Relaxed structures: EuPt2

In EuPt2, one Pt atom in 16 was replaced by Fe, Co or Ir. All runs used one cell of 24 atoms, in which the atoms and the lattice relaxed.

EuPt2 (Fd-3m), spin-polarized, relaxed in HSE06:
{"group": "Fd-3m", "origin": 2, "cell": {"a": 7.769}, "sites": [["Eu", "8b", 0.125, 0.125, 0.625], ["Pt", "16c", 0, 0, 0]]}

Fe substituting for Pt in EuPt2 (Fd-3m), 1 in 16, spin-polarized, relaxed in PBEsol:
{"group": "R-3m", "cell": {"a": 10.878, "c": 13.09}, "sites": [["Eu", "6c", 0, 0, 0.3735], ["Eu", "18h", 0.0052, 0.5026, 0.3757], ["Fe", "3a", 0, 0, 0], ["Pt", "9e", 0, 0.5, 0], ["Pt", "18g", 0, 0.25, 0.5], ["Pt", "18h", 0.0836, 0.1671, 0.1576]]}

Fe substituting for Pt in EuPt2 (Fd-3m), 1 in 16, spin-polarized, relaxed in r2SCAN:
{"group": "R-3m", "cell": {"a": 11.012, "c": 13.222}, "sites": [["Eu", "6c", 0, 0, 0.3739], ["Eu", "18h", 0.007, 0.5035, 0.376], ["Fe", "3a", 0, 0, 0], ["Pt", "9e", 0, 0.5, 0], ["Pt", "18g", 0, 0.2501, 0.5], ["Pt", "18h", 0.0839, 0.1679, 0.1572]]}

Fe substituting for Pt in EuPt2 (Fd-3m), 1 in 16, spin-polarized, relaxed in HSE06:
{"group": "R-3m", "cell": {"a": 11.077, "c": 13.276}, "sites": [["Eu", "6c", 0, 0, 0.3742], ["Eu", "18h", 0.0077, 0.5038, 0.3761], ["Fe", "3a", 0, 0, 0], ["Pt", "9e", 0, 0.5, 0], ["Pt", "18g", 0, 0.2501, 0.5], ["Pt", "18h", 0.0841, 0.1683, 0.1577]]}

Co substituting for Pt in EuPt2 (Fd-3m), 1 in 16, spin-polarized, relaxed in PBEsol:
{"group": "R-3m", "cell": {"a": 10.838, "c": 13.117}, "sites": [["Co", "3a", 0, 0, 0], ["Eu", "6c", 0, 0, 0.3728], ["Eu", "18h", 0.0019, 0.5009, 0.3755], ["Pt", "9e", 0, 0.5, 0], ["Pt", "18g", 0, 0.2499, 0.5], ["Pt", "18h", 0.0831, 0.1661, 0.1585]]}

Co substituting for Pt in EuPt2 (Fd-3m), 1 in 16, spin-polarized, relaxed in r2SCAN:
{"group": "R-3m", "cell": {"a": 10.98, "c": 13.257}, "sites": [["Co", "3a", 0, 0, 0], ["Eu", "6c", 0, 0, 0.3736], ["Eu", "18h", 0.0037, 0.5018, 0.3753], ["Pt", "9e", 0, 0.5, 0], ["Pt", "18g", 0, 0.2506, 0.5], ["Pt", "18h", 0.0833, 0.1666, 0.1594]]}

Co substituting for Pt in EuPt2 (Fd-3m), 1 in 16, spin-polarized, relaxed in HSE06:
{"group": "R-3m", "cell": {"a": 11.016, "c": 13.369}, "sites": [["Co", "3a", 0, 0, 0], ["Eu", "6c", 0, 0, 0.3746], ["Eu", "18h", 0.003, 0.5015, 0.3751], ["Pt", "9e", 0, 0.5, 0], ["Pt", "18g", 0, 0.251, 0.5], ["Pt", "18h", 0.083, 0.1661, 0.1619]]}

Ir substituting for Pt in EuPt2 (Fd-3m), 1 in 16, spin-polarized, relaxed in PBEsol:
{"group": "R-3m", "cell": {"a": 10.828, "c": 13.273}, "sites": [["Eu", "6c", 0, 0, 0.1263], ["Eu", "18h", 0.0002, 0.5001, 0.8751], ["Ir", "3b", 0, 0, 0.5], ["Pt", "9d", 0, 0.5, 0.5], ["Pt", "18f", 0, 0.2497, 0], ["Pt", "18h", 0.0835, 0.1671, 0.6636]]}

Ir substituting for Pt in EuPt2 (Fd-3m), 1 in 16, spin-polarized, relaxed in r2SCAN:
{"group": "R-3m", "cell": {"a": 10.936, "c": 13.397}, "sites": [["Eu", "6c", 0, 0, 0.1264], ["Eu", "18h", 0.0005, 0.5002, 0.8751], ["Ir", "3b", 0, 0, 0.5], ["Pt", "9d", 0, 0.5, 0.5], ["Pt", "18f", 0, 0.2496, 0], ["Pt", "18h", 0.0836, 0.1672, 0.6631]]}

Ir substituting for Pt in EuPt2 (Fd-3m), 1 in 16, spin-polarized, relaxed in HSE06:
{"group": "R-3m", "cell": {"a": 10.98, "c": 13.422}, "sites": [["Eu", "6c", 0, 0, 0.3735], ["Eu", "18h", 0.0009, 0.5004, 0.3753], ["Ir", "3a", 0, 0, 0], ["Pt", "9e", 0, 0.5, 0], ["Pt", "18g", 0, 0.2496, 0.5], ["Pt", "18h", 0.0836, 0.1673, 0.1624]]}
